Relaxed structures: Cs2MoOF5

The outermost plane of F on both faces of a (100) film of Cs2MoOF5 was replaced by Cl or Br. The film has 27 atoms in its cell. They relaxed, at the in-plane lattice that an earlier step gave it.

A (100) film of Cs2MoOF5, about 10 Å thick ({110} on the underlying cubic axes), spin-polarized, relaxed in PBEsol:
27
Lattice="6.4397 0 0 0 9.0427 0 0 0 22.1973" pbc="T T F"
F 1.79 6.94 6.588
F 4.649 6.94 6.588
O 3.22 4.983 7.945
Mo 3.22 6.69 7.871
Cs 0 8.929 7.933
Cs 0 4.727 8.09
F 3.22 8.682 8.097
F 1.804 6.832 9.27
F 4.636 6.832 9.27
F 1.359 2.384 9.705
F 5.081 2.384 9.705
O 0 0.456 11.099
Mo 0 2.164 11.099
F 0 4.186 11.099
Cs 3.22 4.559 11.099
Cs 3.22 8.969 11.099
F 1.359 2.384 12.493
F 5.081 2.384 12.493
F 1.804 6.832 12.927
F 4.636 6.832 12.927
Cs 0 4.727 14.107
F 3.22 8.682 14.1
O 3.22 4.983 14.252
Mo 3.22 6.69 14.326
Cs 0 8.929 14.264
F 1.79 6.94 15.609
F 4.649 6.94 15.609

A (100) film of Cs2MoOF5, about 10 Å thick ({110} on the underlying cubic axes), spin-polarized, relaxed in r2SCAN:
27
Lattice="6.4397 0 0 0 9.0427 0 0 0 22.1973" pbc="T T F"
F 1.788 6.938 6.545
F 4.651 6.938 6.545
Mo 3.22 6.69 7.832
O 3.22 4.988 7.902
Cs 0 8.974 7.875
Cs 0 4.698 8.037
F 3.22 8.688 8.046
F 1.806 6.837 9.237
F 4.634 6.837 9.237
F 1.364 2.37 9.702
F 5.076 2.37 9.702
O 0 0.45 11.099
Mo 0 2.151 11.099
F 0 4.176 11.099
Cs 3.22 4.578 11.099
Cs 3.22 8.972 11.099
F 1.364 2.37 12.495
F 5.076 2.37 12.495
F 1.806 6.837 12.96
F 4.634 6.837 12.96
Cs 0 4.698 14.16
F 3.22 8.688 14.151
O 3.22 4.988 14.296
Cs 0 8.974 14.323
Mo 3.22 6.69 14.365
F 1.788 6.938 15.652
F 4.651 6.938 15.652

A (100) film of Cs2MoOF5, about 10 Å thick ({110} on the underlying cubic axes), with Cl for the outermost F, spin-polarized, relaxed in PBEsol:
27
Lattice="6.4397 0 0 0 9.0427 0 0 0 22.0202" pbc="T T F"
Cl 1.612 6.882 5.941
Cl 4.828 6.882 5.941
Mo 3.22 6.688 7.622
O 3.22 4.995 7.818
Cs 0 0.017 7.899
F 3.22 8.665 7.885
Cs 0 4.663 8.011
F 1.82 6.865 9.064
F 4.62 6.865 9.064
F 1.369 2.384 9.626
F 5.071 2.384 9.626
O 0 0.46 11.01
Mo 0 2.169 11.01
F 0 4.189 11.01
Cs 3.22 4.622 11.01
Cs 3.22 8.879 11.01
F 1.369 2.384 12.394
F 5.071 2.384 12.394
F 1.82 6.865 12.956
F 4.62 6.865 12.956
Cs 0 4.663 14.009
Cs 0 0.017 14.122
F 3.22 8.665 14.135
O 3.22 4.995 14.202
Mo 3.22 6.688 14.398
Cl 1.612 6.882 16.079
Cl 4.828 6.882 16.079

A (100) film of Cs2MoOF5, about 10 Å thick ({110} on the underlying cubic axes), with Cl for the outermost F, spin-polarized, relaxed in r2SCAN:
27
Lattice="6.4397 0 0 0 9.0427 0 0 0 22.0202" pbc="T T F"
Cl 1.613 6.882 5.864
Cl 4.827 6.882 5.864
Mo 3.22 6.688 7.563
Cs 0 0.066 7.834
O 3.22 5.002 7.766
F 3.22 8.671 7.831
Cs 0 4.621 7.964
F 1.817 6.868 9.008
F 4.623 6.868 9.008
F 1.377 2.37 9.628
F 5.063 2.37 9.628
O 0 0.453 11.01
Mo 0 2.155 11.01
F 0 4.178 11.01
Cs 3.22 4.651 11.01
Cs 3.22 8.883 11.01
F 1.377 2.37 12.392
F 5.063 2.37 12.392
F 1.817 6.868 13.013
F 4.623 6.868 13.013
Cs 0 4.621 14.056
Cs 0 0.066 14.186
F 3.22 8.671 14.19
O 3.22 5.002 14.254
Mo 3.22 6.688 14.457
Cl 1.613 6.882 16.157
Cl 4.827 6.882 16.157

A (100) film of Cs2MoOF5, about 10 Å thick ({110} on the underlying cubic axes), with Br for the outermost F, spin-polarized, relaxed in PBEsol:
27
Lattice="6.4397 0 0 0 9.0427 0 0 0 22.0202" pbc="T T F"
Br 1.587 6.878 5.738
Br 4.853 6.878 5.738
Mo 3.22 6.687 7.586
O 3.22 4.996 7.801
Cs 0 0.029 7.909
F 3.22 8.662 7.854
Cs 0 4.656 8.025
F 1.815 6.873 9.036
F 4.625 6.873 9.036
F 1.371 2.382 9.629
F 5.069 2.382 9.629
O 0 0.458 11.01
Mo 0 2.167 11.01
F 0 4.187 11.01
Cs 3.22 4.631 11.01
Cs 3.22 8.857 11.01
F 1.371 2.382 12.391
F 5.069 2.382 12.391
F 1.815 6.873 12.984
F 4.625 6.873 12.984
Cs 0 4.656 13.995
Cs 0 0.029 14.111
O 3.22 4.996 14.219
F 3.22 8.662 14.166
Mo 3.22 6.687 14.434
Br 1.587 6.878 16.282
Br 4.853 6.878 16.282

A (100) film of Cs2MoOF5, about 10 Å thick ({110} on the underlying cubic axes), with Br for the outermost F, spin-polarized, relaxed in r2SCAN:
27
Lattice="6.4397 0 0 0 9.0427 0 0 0 22.0202" pbc="T T F"
Br 1.591 6.879 5.658
Br 4.849 6.879 5.658
Mo 3.22 6.687 7.525
O 3.22 5.003 7.748
Cs 0 0.077 7.846
F 3.22 8.668 7.8
Cs 0 4.614 7.978
F 1.811 6.875 8.978
F 4.629 6.875 8.978
F 1.379 2.369 9.631
F 5.061 2.369 9.631
O 0 0.452 11.01
Mo 0 2.153 11.01
F 0 4.178 11.01
Cs 3.22 4.663 11.01
Cs 3.22 8.861 11.01
F 1.379 2.369 12.39
F 5.061 2.369 12.39
F 1.811 6.875 13.042
F 4.629 6.875 13.042
Cs 0 4.614 14.042
Cs 0 0.077 14.174
F 3.22 8.668 14.22
O 3.22 5.003 14.272
Mo 3.22 6.687 14.495
Br 1.591 6.879 16.362
Br 4.849 6.879 16.362
